Relaxed structures: GaBSb2

The amount of Pb in GaBSb2 was varied, by putting it in place of one Ga atom in cells of 36 and 16 atoms. In each cell the atoms and the lattice relaxed.

Pb substituting for Ga in GaBSb2 (P3m1), 11.1% Pb, relaxed in PBEsol (VASP):
{"group": "R3m", "cell": {"a": 11.97, "c": 20.322}, "sites": [["B", "9b", 0.1076, 0.5538, 0.3855], ["B", "9b", 0.1091, 0.5546, 0.7254], ["B", "9b", 0.1108, 0.5554, 0.0551], ["Ga", "3a", 0, 0, 0.2212], ["Ga", "3a", 0, 0, 0.5533], ["Ga", "18c", 0.0005, 0.3328, 0.2195], ["Pb", "3a", 0, 0, 0.8835], ["Sb", "3a", 0, 0, 0.0909], ["Sb", "3a", 0, 0, 0.4227], ["Sb", "3a", 0, 0, 0.743], ["Sb", "9b", 0.0953, 0.5476, 0.6135], ["Sb", "9b", 0.1091, 0.5545, 0.2726], ["Sb", "9b", 0.1106, 0.5553, 0.9414], ["Sb", "18c", 0, 0.3323, 0.7565]]}

Pb substituting for Ga in GaBSb2 (P3m1), 25% Pb, relaxed in PBEsol (VASP):
16
Lattice="-4.1359 0.1339 -7.2065 3.6254 0.1773 -6.9164 3.8445 -6.6319 0.3027" pbc="T T T"
Sb 1.617 -5.376 -11.052
Sb -0.236 -2.03 -11.135
B 1.703 -3.117 -10.431
B -0.32 0.192 -10.404
Sb 2.735 -0.153 -8.401
Sb 2.229 -3.016 -8.182
Sb 3.012 -6.364 -7.847
Ga 0.038 -2.033 -7.066
Pb 0.577 -5.167 -6.613
Ga 4.298 -1.512 -6.557
Ga 4.969 -5.247 -6.511
Sb 0.024 -2.244 -4.328
Sb 1.872 -5.551 -3.944
B -0.047 -0.038 -3.569
B 1.919 -3.286 -3.344
Sb 2.119 -3.355 -1.036
